Relaxed structures: FePt5Ni6

In FePt5Ni6, a fraction x of the Pt atoms was replaced by Co. Every composition used one cell of 12 atoms with 5 of these sites, and the atoms and the lattice relaxed.

FePt5Ni6 (Immm), spin-polarized, relaxed in PBEsol:
{"group": "Immm", "cell": {"a": 3.735, "b": 7.196, "c": 11.22}, "sites": [["Fe", "2a", 0, 0, 0], ["Ni", "4h", 0, 0.2546, 0.5], ["Ni", "8l", 0, 0.2472, 0.1651], ["Pt", "2d", 0, 0.5, 0], ["Pt", "4i", 0, 0, 0.3332], ["Pt", "4j", 0, 0.5, 0.3399]]}

FeCoPt4Ni6 (Immm), spin-polarized, relaxed in PBEsol:
{"group": "Immm", "cell": {"a": 3.679, "b": 7.231, "c": 10.994}, "sites": [["Co", "2d", 0, 0.5, 0], ["Fe", "2a", 0, 0, 0], ["Ni", "4h", 0, 0.2487, 0.5], ["Ni", "8l", 0, 0.2502, 0.1626], ["Pt", "4i", 0, 0, 0.34], ["Pt", "4j", 0, 0.5, 0.3396]]}

FeCo3Pt2Ni6 (Immm), spin-polarized, relaxed in PBEsol:
{"group": "Immm", "cell": {"a": 3.55, "b": 7.2, "c": 10.663}, "sites": [["Co", "2d", 0, 0.5, 0], ["Co", "4j", 0, 0.5, 0.3403], ["Fe", "2a", 0, 0, 0], ["Ni", "4h", 0, 0.256, 0.5], ["Ni", "8l", 0, 0.2455, 0.1626], ["Pt", "4i", 0, 0, 0.332]]}

FeCo4PtNi6 (Immm), spin-polarized, relaxed in PBEsol:
{"group": "Immm", "cell": {"a": 3.487, "b": 7.159, "c": 10.508}, "sites": [["Co", "4i", 0, 0, 0.3249], ["Co", "4j", 0, 0.5, 0.3321], ["Fe", "2a", 0, 0, 0], ["Ni", "4h", 0, 0.2592, 0.5], ["Ni", "8l", 0, 0.2463, 0.1692], ["Pt", "2d", 0, 0.5, 0]]}

FeCo5Ni6 (Immm), spin-polarized, relaxed in PBEsol:
{"group": "Immm", "cell": {"a": 3.436, "b": 7.088, "c": 10.323}, "sites": [["Co", "2d", 0, 0.5, 0], ["Co", "4i", 0, 0, 0.3329], ["Co", "4j", 0, 0.5, 0.3321], ["Fe", "2a", 0, 0, 0], ["Ni", "4h", 0, 0.2485, 0.5], ["Ni", "8l", 0, 0.2505, 0.1668]]}
